Relaxed structures: SnSi7

In SnSi7, one Sn atom in 8 was replaced by Al, Ga or In. All runs used one cell of 64 atoms, in which the atoms and the lattice relaxed.

SnSi7 (P21/m), relaxed in r2SCAN:
{"group": "P2_1/m", "cell": {"a": 6.852, "b": 3.909, "c": 13.149, "beta": 100.0}, "sites": [["Si", "2e", 0.0784, 0.25, 0.5363], ["Si", "2e", 0.0916, 0.75, 0.0286], ["Si", "2e", 0.151, 0.75, 0.209], ["Si", "2e", 0.1527, 0.25, 0.7222], ["Si", "2e", 0.3384, 0.25, 0.2605], ["Si", "2e", 0.3398, 0.75, 0.7859], ["Si", "2e", 0.4043, 0.75, 0.9705], ["Sn", "2e", 0.3821, 0.25, 0.4554]]}

SnSi7 (P21/m), relaxed in PBEsol:
{"group": "P2_1/m", "cell": {"a": 6.842, "b": 3.862, "c": 13.17, "beta": 99.99}, "sites": [["Si", "2e", 0.0772, 0.25, 0.5382], ["Si", "2e", 0.0922, 0.75, 0.0285], ["Si", "2e", 0.1506, 0.75, 0.2083], ["Si", "2e", 0.1513, 0.25, 0.7229], ["Si", "2e", 0.3383, 0.75, 0.787], ["Si", "2e", 0.3405, 0.25, 0.2585], ["Si", "2e", 0.4039, 0.75, 0.9708], ["Sn", "2e", 0.3766, 0.25, 0.4528]]}

Al substituting for Sn in SnSi7 (P21/m), 1 in 8, relaxed in r2SCAN:
64
Lattice="-6.8547 7.7509 -0.0101 -6.8547 -7.7509 -0.0101 4.589 0 12.9754" pbc="T T T"
Si -6.288 -4.844 0.364
Si -9.69 -2.907 0.376
Si -2.835 -2.906 0.386
Si -6.29 -0.974 0.365
Si -9.693 0.969 0.382
Si -2.835 0.969 0.391
Si -6.29 2.912 0.365
Si -6.288 6.782 0.364
Si -6.289 -4.858 2.694
Si -6.295 -0.973 2.708
Si -6.295 2.91 2.708
Si -6.289 6.795 2.694
Si -9.671 -2.901 2.767
Si -2.816 -2.913 2.777
Si -9.681 0.969 2.771
Si -2.815 0.969 2.781
Si -5.124 -6.782 3.424
Si -5.127 -2.917 3.377
Si -5.123 0.969 3.375
Si -5.127 4.855 3.377
Si -8.525 -0.963 3.593
Si -1.667 -0.972 3.602
Si -8.525 2.901 3.593
Si -1.667 2.91 3.602
Al -5.407 -6.782 5.805
Sn -5.27 -3.028 5.906
Sn -5.244 0.969 5.902
Sn -5.27 4.966 5.906
Si -8.446 -0.963 5.999
Si -1.582 -0.953 6.01
Si -8.446 2.9 5.999
Si -1.582 2.891 6.01
Si -7.506 0.969 6.947
Sn -3.871 -5.087 7.044
Si -7.543 -2.911 6.952
Si -0.688 -2.902 6.962
Si -0.62 0.969 6.963
Sn -3.871 7.024 7.044
Sn -3.846 -1.036 7.051
Sn -3.846 2.974 7.051
Si -7.447 -2.913 9.356
Si -0.592 -2.901 9.366
Si -7.446 0.969 9.354
Si -0.59 0.969 9.362
Si -3.992 -4.854 9.571
Si -3.994 -0.969 9.576
Si -3.994 2.907 9.576
Si -3.992 6.791 9.571
Si -2.826 -2.91 10.247
Si -6.302 -0.972 10.179
Si 0.556 -0.964 10.195
Si -6.302 2.909 10.179
Si 0.556 2.902 10.195
Si -2.826 4.847 10.247
Si -2.822 -6.782 10.275
Si -2.818 0.969 10.251
Si -2.829 -6.782 12.602
Si -2.832 -2.913 12.586
Si -6.282 -0.97 12.571
Si 0.574 -0.97 12.583
Si -2.832 0.969 12.592
Si -6.282 2.908 12.571
Si 0.574 2.907 12.583
Si -2.832 4.851 12.586

Al substituting for Sn in SnSi7 (P21/m), 1 in 8, relaxed in PBEsol:
64
Lattice="-6.8385 7.6867 -0.0069 -6.8385 -7.6867 -0.0069 4.5722 0 12.9602" pbc="T T T"
Si -6.271 -4.802 0.361
Si -9.666 -2.882 0.377
Si -2.827 -2.883 0.384
Si -6.272 -0.966 0.37
Si -9.665 0.961 0.378
Si -2.827 0.961 0.384
Si -6.272 2.888 0.37
Si -6.271 6.723 0.361
Si -6.279 -4.817 2.684
Si -6.276 -0.967 2.711
Si -6.276 2.888 2.711
Si -6.279 6.739 2.684
Si -9.638 -2.882 2.761
Si -2.799 -2.883 2.768
Si -9.643 0.961 2.762
Si -2.803 0.961 2.766
Si -5.098 -6.726 3.389
Si -5.1 -2.903 3.362
Si -5.099 0.961 3.37
Si -5.1 4.824 3.362
Si -8.499 -0.96 3.587
Si -1.66 -0.958 3.598
Si -8.499 2.881 3.587
Si -1.66 2.88 3.598
Al -5.487 -6.726 5.744
Sn -5.277 -3.113 5.885
Sn -5.203 0.961 5.899
Sn -5.277 5.035 5.885
Si -8.395 -0.951 5.979
Si -1.598 -0.947 5.997
Si -8.395 2.873 5.979
Si -1.598 2.869 5.997
Si -7.463 0.961 6.95
Si -7.536 -2.897 6.962
Si -0.698 -2.868 6.969
Sn -3.861 -1.098 7.043
Si -0.666 0.961 6.987
Sn -3.861 3.019 7.043
Sn -3.812 -5.139 7.076
Sn -3.812 7.061 7.076
Si -7.436 0.961 9.349
Si -7.436 -2.883 9.355
Si -0.597 -2.882 9.362
Si -0.599 0.961 9.372
Si -4.002 -4.817 9.59
Si -4.003 -0.966 9.569
Si -4.003 2.887 9.569
Si -4.002 6.739 9.59
Si -2.824 -2.883 10.237
Si -6.297 -0.96 10.184
Si 0.538 -0.96 10.199
Si -2.826 0.961 10.238
Si -6.297 2.881 10.184
Si 0.538 2.882 10.199
Si -2.824 4.805 10.237
Si -2.815 -6.726 10.276
Si -2.828 -6.726 12.595
Si -2.835 -2.887 12.571
Si -6.273 -0.961 12.568
Si 0.564 -0.963 12.58
Si -2.835 0.961 12.578
Si -6.273 2.882 12.568
Si 0.564 2.884 12.58
Si -2.835 4.809 12.571

Ga substituting for Sn in SnSi7 (P21/m), 1 in 8, relaxed in r2SCAN:
64
Lattice="-6.8513 7.7612 -0.01 -6.8513 -7.7612 -0.01 4.5864 0 12.9562" pbc="T T T"
Si -6.282 -4.853 0.37
Si -9.687 -2.91 0.372
Si -2.835 -2.911 0.382
Si -6.285 -0.974 0.364
Si -9.691 0.97 0.384
Si -2.836 0.97 0.385
Si -6.285 2.915 0.364
Si -6.282 6.793 0.37
Si -6.282 -4.868 2.703
Si -6.291 -0.974 2.705
Si -6.291 2.914 2.705
Si -6.282 6.809 2.703
Si -9.668 -2.905 2.76
Si -2.817 -2.916 2.77
Si -9.685 0.97 2.776
Si -2.812 0.97 2.774
Si -5.124 -2.918 3.373
Si -5.118 0.97 3.366
Si -5.124 4.858 3.373
Si -5.125 -6.791 3.465
Si -8.521 -0.965 3.585
Si -1.668 -0.977 3.595
Si -8.521 2.906 3.585
Si -1.668 2.917 3.595
Ga -5.398 -6.791 5.803
Sn -5.265 -3.002 5.902
Sn -5.249 0.97 5.894
Sn -5.265 4.942 5.902
Si -8.455 -0.96 5.989
Si -1.571 -0.954 5.998
Si -8.455 2.9 5.989
Si -1.571 2.894 5.998
Si -7.545 -2.908 6.939
Si -0.694 -2.912 6.949
Si -7.515 0.97 6.936
Si -0.588 0.97 6.924
Sn -3.899 -5.081 7.006
Sn -3.835 -1.019 7.044
Sn -3.835 2.959 7.044
Sn -3.899 7.021 7.006
Si -7.44 -2.916 9.34
Si -7.443 0.97 9.341
Si -0.58 0.97 9.334
Si -0.588 -2.905 9.35
Si -3.992 -4.863 9.54
Si -3.992 6.803 9.54
Si -3.991 -0.97 9.568
Si -3.991 2.91 9.568
Si -2.824 -2.918 10.229
Si -6.298 -0.972 10.173
Si 0.559 -0.965 10.184
Si -2.811 0.97 10.234
Si -6.298 2.912 10.173
Si 0.559 2.905 10.184
Si -2.824 4.859 10.229
Si -2.824 -6.791 10.257
Si -2.827 -6.791 12.587
Si -2.83 -2.919 12.57
Si -6.277 -0.969 12.562
Si 0.574 -0.97 12.571
Si -2.829 0.97 12.577
Si -6.277 2.91 12.562
Si 0.574 2.91 12.571
Si -2.83 4.859 12.57

In substituting for Sn in SnSi7 (P21/m), 1 in 8, relaxed in r2SCAN:
64
Lattice="-6.8792 7.7091 -0.0047 -6.8792 -7.7091 -0.0047 4.5951 0 13.0187" pbc="T T T"
Si -6.311 -4.806 0.353
Si -9.721 -2.89 0.384
Si -2.842 -2.892 0.389
Si -6.305 -0.969 0.381
Si -9.714 0.964 0.373
Si -2.842 0.964 0.392
Si -6.305 2.897 0.381
Si -6.311 6.733 0.353
Si -6.324 -4.815 2.674
Si -6.307 -0.973 2.731
Si -6.307 2.901 2.731
Si -6.324 6.742 2.674
Si -9.702 -2.89 2.78
Si -2.823 -2.892 2.785
Si -9.681 0.964 2.758
Si -2.83 0.964 2.783
Si -5.12 -6.745 3.275
Si -5.132 -2.918 3.4
Si -5.135 0.964 3.4
Si -5.132 4.845 3.4
Si -8.543 -0.965 3.606
Si -1.673 -0.96 3.619
Si -8.543 2.892 3.606
Si -1.673 2.888 3.619
In -5.593 -6.745 5.715
Sn -5.299 -3.181 5.932
Sn -5.217 0.964 5.933
Sn -5.299 5.109 5.932
Si -8.414 -0.955 6.012
Si -1.663 -0.969 6.038
Si -8.414 2.882 6.012
Si -1.663 2.897 6.038
Si -7.568 -2.919 6.991
Si -0.689 -2.863 6.995
Si -7.478 0.964 6.977
Si -0.804 0.964 7.05
Sn -3.768 -5.154 7.149
Sn -3.929 -1.123 7.071
Sn -10.647 -0.628 7.145
Sn -3.929 3.051 7.071
Si -7.484 -2.893 9.398
Si -0.605 -2.889 9.403
Si -7.478 0.964 9.395
Si -0.621 0.964 9.428
Si -4.026 -0.97 9.603
Si -4.026 2.897 9.603
Si -4.02 -4.833 9.659
Si -4.02 6.761 9.659
Si -6.329 -0.965 10.23
Si 0.541 -0.962 10.244
Si -6.329 2.893 10.23
Si 0.541 2.889 10.244
Si -2.825 -6.745 10.344
Si -2.842 -2.885 10.289
Si -2.851 0.964 10.293
Si -2.842 4.813 10.289
Si -2.858 -2.887 12.626
Si -6.316 -0.965 12.624
Si 0.564 -0.965 12.637
Si -2.85 0.964 12.637
Si -6.316 2.893 12.624
Si 0.564 2.892 12.637
Si -2.858 4.814 12.626
Si -2.847 -6.745 12.663

In substituting for Sn in SnSi7 (P21/m), 1 in 8, relaxed in PBEsol:
64
Lattice="-6.8483 7.6769 0.0036 -6.8483 -7.6769 0.0036 4.5587 0 13.0004" pbc="T T T"
Si -6.285 -4.783 0.358
Si -9.674 -2.878 0.391
Si -2.826 -2.88 0.387
Si -6.276 -0.965 0.393
Si -9.665 0.96 0.381
Si -2.827 0.96 0.388
Si -6.276 2.884 0.393
Si -6.285 6.702 0.358
Si -6.297 -4.793 2.677
Si -6.276 -0.97 2.737
Si -6.276 2.889 2.737
Si -6.297 6.713 2.677
Si -9.652 -2.882 2.78
Si -2.803 -2.876 2.776
Si -9.627 0.96 2.761
Si -2.81 0.96 2.773
Si -5.086 -6.717 3.263
Si -5.099 -2.908 3.397
Si -5.103 0.96 3.397
Si -5.099 4.827 3.397
Si -8.503 -0.965 3.611
Si -1.663 -0.955 3.618
Si -8.503 2.884 3.611
Si -1.663 2.874 3.618
In -5.612 -6.717 5.692
Sn -5.291 -3.223 5.921
Sn -5.186 0.96 5.931
Sn -5.291 5.142 5.921
Si -8.368 -0.952 6.004
Si -1.665 -0.965 6.027
Si -8.368 2.871 6.004
Si -1.665 2.884 6.027
Si -7.549 -2.91 7.004
Si -0.701 -2.848 7
Si -7.449 0.96 6.986
Sn -3.934 -1.154 7.068
Si -0.831 0.96 7.064
Sn -3.934 3.073 7.068
Sn -3.739 -5.171 7.163
Sn -10.587 -0.586 7.167
Si -7.467 -2.877 9.4
Si -0.618 -2.881 9.397
Si -7.462 0.96 9.395
Si -0.632 0.96 9.431
Si -4.031 -0.966 9.6
Si -4.031 2.885 9.6
Si -4.026 -4.811 9.664
Si -4.026 6.73 9.664
Si -6.32 -0.959 10.239
Si 0.518 -0.963 10.243
Si -6.32 2.878 10.239
Si 0.518 2.882 10.243
Si -2.827 -6.717 10.335
Si -2.845 -2.871 10.281
Si -2.856 0.96 10.287
Si -2.845 4.79 10.281
Si -2.862 -2.871 12.613
Si -6.304 -0.96 12.626
Si 0.542 -0.961 12.629
Si -2.852 0.96 12.627
Si -6.304 2.879 12.626
Si 0.542 2.881 12.629
Si -2.862 4.79 12.613
Si -2.848 -6.717 12.652
